Computed properties of CoRh4 (I4/m)

CoRh4 was derived from IrRh4 (I4/m) by replacing Ir by Co.

The geometry is from r2SCAN (our DFT code, 500 eV cutoff) under symmetry constraints. Values from the hybrid HSE06 (our DFT code) and PBEsol (our DFT code) follow a separate relaxation.

Computing times, on virtual CPUs of a shared AMD EPYC server
Method | k-points | One run
r2SCAN (our DFT code) | 11×11×11 | 2.4 min on 1 CPU
PBEsol (our DFT code) | 11×11×11 | 87 s on 1 CPU
SCAN (VASP) | 11×11×11 | not given
HSE06 (our DFT code) | 9×9×9 | 63 s on 12 CPUs
PBEsol+DMFT (w2dynamics) | 12×12×12 | not given
One run is the wall time to compute the 5-atom cell from scratch, at fixed geometry with those k-points, plus any analysis of its bands, orbitals and charges, which differs between methods. DMFT's k-points and times are for primitive cells, which can have fewer atoms, and one run covers its bands and all the iterations of its loop.

r2SCAN tends to overstate a metal's moments. HSE06 tends to make a metal's bands too wide and its moments too large, so a GGA is often nearer to measurement. The density of states is a broadened average over interpolated bands, and can be 20% or more from the value at the Fermi level itself. Bulk CoRh4 was computed with parallel spins. At its relaxed geometry under PBEsol, the lower of two antiparallel starts ends within 15 meV per magnetic atom, so the true order is left open. That test may not hold for r2SCAN, which finds much larger moments.

data_CoRh4
_symmetry_space_group_name_H-M 'I4/m'
_symmetry_Int_Tables_number 87
_cell_length_a 5.934
_cell_length_b 5.934
_cell_length_c 3.787
_cell_angle_alpha 90
_cell_angle_beta 90
_cell_angle_gamma 90
loop_
_atom_site_label
_atom_site_fract_x
_atom_site_fract_y
_atom_site_fract_z
Rh1 0.2021 0.3961 0
Co1 0 0 0

At 0 K, PBEsol finds no imaginary vibration at the zone centre. In r2SCAN it is unstable against its elements.

Formation energy (eV/atom): r2SCAN gives 0.026, HSE06 gives −0.102, PBEsol gives 0.041
Spin moment per atom (μB): r2SCAN gives 0.71, HSE06 gives 0.84, PBEsol gives 0.38
Volume per atom (Å³): r2SCAN gives 13.33, HSE06 gives 13.47, PBEsol gives 12.96
Bulk modulus (GPa): r2SCAN gives 249, HSE06 gives 219, PBEsol gives 271
Density of states at E_F (states/eV per atom): r2SCAN gives 1.22, HSE06 gives 0.70, PBEsol gives 1.35

It has no band gap in r2SCAN, and the states at the Fermi level are mainly Rh d and Co d. It has none in HSE06 either. Dynamical mean-field theory (PBEsol+DMFT in w2dynamics; U = 7.3 eV and J = 0.88 eV on Co d; U = 4.5 eV and J = 0.67 eV on Rh d) describes the paramagnet at 600 K. Such results depend on U and J. The paramagnet is a metal whose quasiparticles are damped, so its mass enhancement is rough. It has a mass enhancement of 1.8 and unscreened d moments of up to 1.0 μB.